Relaxed structures: Ti2PdSi2

In Ti2PdSi2, a fraction x of the Si atoms was replaced by Ge. Every composition used one cell of 10 atoms with 4 of these sites, and the atoms and the lattice relaxed.

Ti2PdSi2 (P4/mbm), relaxed in PBEsol (our DFT code):
{"group": "P4/mbm", "cell": {"a": 6.211, "c": 3.754}, "sites": [["Pd", "2b", 0, 0, 0.5], ["Si", "4h", 0.1322, 0.3678, 0.5], ["Ti", "4g", 0.1686, 0.6686, 0]]}

Ti2PdSi2 (P4/mbm), relaxed in LDA (VASP):
{"group": "P4/mbm", "cell": {"a": 6.175, "c": 3.724}, "sites": [["Pd", "2b", 0, 0, 0.5], ["Si", "4h", 0.1323, 0.3677, 0.5], ["Ti", "4g", 0.1686, 0.6686, 0]]}

Ti2PdSi2 (P4/mbm), relaxed in BEEF-vdW (VASP):
{"group": "P4/mbm", "cell": {"a": 6.301, "c": 3.763}, "sites": [["Pd", "2b", 0, 0, 0.5], ["Si", "4h", 0.1307, 0.3693, 0.5], ["Ti", "4g", 0.1694, 0.6694, 0]]}

Ti2PdSi2 (P4/mbm), relaxed in r2SCAN+SOC (our DFT code):
{"group": "P4/mbm", "cell": {"a": 6.24, "c": 3.779}, "sites": [["Pd", "2b", 0, 0, 0.5], ["Si", "4h", 0.1316, 0.3684, 0.5], ["Ti", "4g", 0.169, 0.669, 0]]}

Ti2PdSi2 (P4/mbm), relaxed in HSE06 (our DFT code):
{"group": "P4/mbm", "cell": {"a": 6.222, "c": 3.764}, "sites": [["Pd", "2b", 0, 0, 0.5], ["Si", "4h", 0.1317, 0.3683, 0.5], ["Ti", "4g", 0.1692, 0.6692, 0]]}

Ti4Pd2Si3Ge (Amm2), relaxed in PBEsol (our DFT code):
{"group": "Amm2", "cell": {"a": 3.754, "b": 8.866, "c": 8.84}, "sites": [["Ge", "2b", 0.5, 0, 0.8671], ["Pd", "4e", 0.5, 0.2455, 0.2482], ["Si", "2b", 0.5, 0, 0.135], ["Si", "4e", 0.5, 0.1315, 0.4997], ["Ti", "2a", 0, 0, 0.3319], ["Ti", "2a", 0, 0, 0.6655], ["Ti", "4d", 0, 0.1711, 0.0023]]}

Ti4Pd2Si3Ge (Amm2), relaxed in LDA (VASP):
{"group": "Amm2", "cell": {"a": 3.724, "b": 8.814, "c": 8.791}, "sites": [["Ge", "2b", 0.5, 0, 0.8666], ["Pd", "4e", 0.5, 0.2455, 0.2482], ["Si", "2b", 0.5, 0, 0.1355], ["Si", "4e", 0.5, 0.1317, 0.4997], ["Ti", "2a", 0, 0, 0.332], ["Ti", "2a", 0, 0, 0.6654], ["Ti", "4d", 0, 0.1711, 0.0023]]}

Ti4Pd2Si3Ge (Amm2), relaxed in r2SCAN+SOC (our DFT code):
{"group": "Amm2", "cell": {"a": 3.78, "b": 8.908, "c": 8.885}, "sites": [["Ge", "2b", 0.5, 0, 0.8676], ["Pd", "4e", 0.5, 0.245, 0.2481], ["Si", "2b", 0.5, 0, 0.1344], ["Si", "4e", 0.5, 0.1308, 0.4997], ["Ti", "2a", 0, 0, 0.3315], ["Ti", "2a", 0, 0, 0.6657], ["Ti", "4d", 0, 0.1717, 0.0025]]}

Ti2PdSiGe (Pmc21), relaxed in PBEsol (our DFT code):
{"group": "Pmc2_1", "cell": {"a": 3.756, "b": 6.312, "c": 6.304}, "sites": [["Ge", "2b", 0.5, 0.3828, 0.1327], ["Pd", "2b", 0.5, 0.24, 0.5035], ["Si", "2b", 0.5, 0.1157, 0.8659], ["Ti", "2a", 0, 0.0774, 0.1684], ["Ti", "2a", 0, 0.4148, 0.8294]]}

Ti2PdSiGe (Pmc21), relaxed in LDA (VASP):
{"group": "Pmc2_1", "cell": {"a": 3.726, "b": 6.277, "c": 6.269}, "sites": [["Ge", "2b", 0.5, 0.3834, 0.1333], ["Pd", "2b", 0.5, 0.24, 0.5035], ["Si", "2b", 0.5, 0.1151, 0.8654], ["Ti", "2a", 0, 0.0775, 0.1682], ["Ti", "2a", 0, 0.4145, 0.8295]]}

Ti2PdSiGe (Pmc21), relaxed in BEEF-vdW (VASP):
{"group": "Pmc2_1", "cell": {"a": 3.771, "b": 6.419, "c": 6.409}, "sites": [["Ge", "2b", 0.5, 0.3819, 0.1318], ["Pd", "2b", 0.5, 0.2392, 0.5035], ["Si", "2b", 0.5, 0.1169, 0.8672], ["Ti", "2a", 0, 0.0759, 0.1689], ["Ti", "2a", 0, 0.4138, 0.8286]]}

Ti2PdSiGe (Pmc21), relaxed in r2SCAN+SOC (our DFT code):
{"group": "Pmc2_1", "cell": {"a": 3.783, "b": 6.346, "c": 6.337}, "sites": [["Ge", "2b", 0.5, 0.3823, 0.1321], ["Pd", "2b", 0.5, 0.2388, 0.5037], ["Si", "2b", 0.5, 0.1164, 0.8666], ["Ti", "2a", 0, 0.0765, 0.1689], ["Ti", "2a", 0, 0.4148, 0.8287]]}

Ti2PdSiGe (Pmc21), relaxed in HSE06 (our DFT code):
{"group": "Pmc2_1", "cell": {"a": 3.768, "b": 6.328, "c": 6.32}, "sites": [["Ge", "2b", 0.5, 0.3823, 0.1321], ["Pd", "2b", 0.5, 0.2393, 0.5035], ["Si", "2b", 0.5, 0.1162, 0.8663], ["Ti", "2a", 0, 0.0763, 0.1694], ["Ti", "2a", 0, 0.4152, 0.8288]]}

Ti4Pd2SiGe3 (Amm2), relaxed in PBEsol (our DFT code):
{"group": "Amm2", "cell": {"a": 3.753, "b": 8.977, "c": 9.007}, "sites": [["Ge", "2b", 0.5, 0, 0.6325], ["Ge", "4e", 0.5, 0.1352, 0.9998], ["Pd", "4e", 0.5, 0.2444, 0.2518], ["Si", "2b", 0.5, 0, 0.3667], ["Ti", "2a", 0, 0, 0.1732], ["Ti", "2a", 0, 0, 0.83], ["Ti", "4d", 0, 0.1671, 0.4973]]}

Ti4Pd2SiGe3 (Amm2), relaxed in LDA (VASP):
{"group": "Amm2", "cell": {"a": 3.725, "b": 8.928, "c": 8.959}, "sites": [["Ge", "2b", 0.5, 0, 0.6331], ["Ge", "4e", 0.5, 0.1359, 0.9998], ["Pd", "4e", 0.5, 0.2444, 0.2518], ["Si", "2b", 0.5, 0, 0.3661], ["Ti", "2a", 0, 0, 0.173], ["Ti", "2a", 0, 0, 0.8302], ["Ti", "4d", 0, 0.1668, 0.4972]]}

Ti4Pd2SiGe3 (Amm2), relaxed in r2SCAN+SOC (our DFT code):
{"group": "Amm2", "cell": {"a": 3.781, "b": 9.03, "c": 9.059}, "sites": [["Ge", "2b", 0.5, 0, 0.6319], ["Ge", "4e", 0.5, 0.1347, 0.9997], ["Pd", "4e", 0.5, 0.2436, 0.2519], ["Si", "2b", 0.5, 0, 0.3675], ["Ti", "2a", 0, 0, 0.1742], ["Ti", "2a", 0, 0, 0.8294], ["Ti", "4d", 0, 0.1675, 0.497]]}

Ti2PdGe2 (P4/mbm), relaxed in PBEsol (our DFT code):
{"group": "P4/mbm", "cell": {"a": 6.407, "c": 3.753}, "sites": [["Ge", "4h", 0.1348, 0.3652, 0.5], ["Pd", "2b", 0, 0, 0.5], ["Ti", "4g", 0.1694, 0.6694, 0]]}

Ti2PdGe2 (P4/mbm), relaxed in LDA (VASP):
{"group": "P4/mbm", "cell": {"a": 6.374, "c": 3.723}, "sites": [["Ge", "4h", 0.1355, 0.3645, 0.5], ["Pd", "2b", 0, 0, 0.5], ["Ti", "4g", 0.1691, 0.6691, 0]]}

Ti2PdGe2 (P4/mbm), relaxed in BEEF-vdW (VASP):
{"group": "P4/mbm", "cell": {"a": 6.534, "c": 3.77}, "sites": [["Ge", "4h", 0.134, 0.366, 0.5], ["Pd", "2b", 0, 0, 0.5], ["Ti", "4g", 0.1698, 0.6698, 0]]}

Ti2PdGe2 (P4/mbm), relaxed in r2SCAN+SOC (our DFT code):
{"group": "P4/mbm", "cell": {"a": 6.447, "c": 3.78}, "sites": [["Ge", "4h", 0.1342, 0.3658, 0.5], ["Pd", "2b", 0, 0, 0.5], ["Ti", "4g", 0.1702, 0.6702, 0]]}

Ti2PdGe2 (P4/mbm), relaxed in HSE06 (our DFT code):
{"group": "P4/mbm", "cell": {"a": 6.429, "c": 3.766}, "sites": [["Ge", "4h", 0.1343, 0.3657, 0.5], ["Pd", "2b", 0, 0, 0.5], ["Ti", "4g", 0.1705, 0.6705, 0]]}
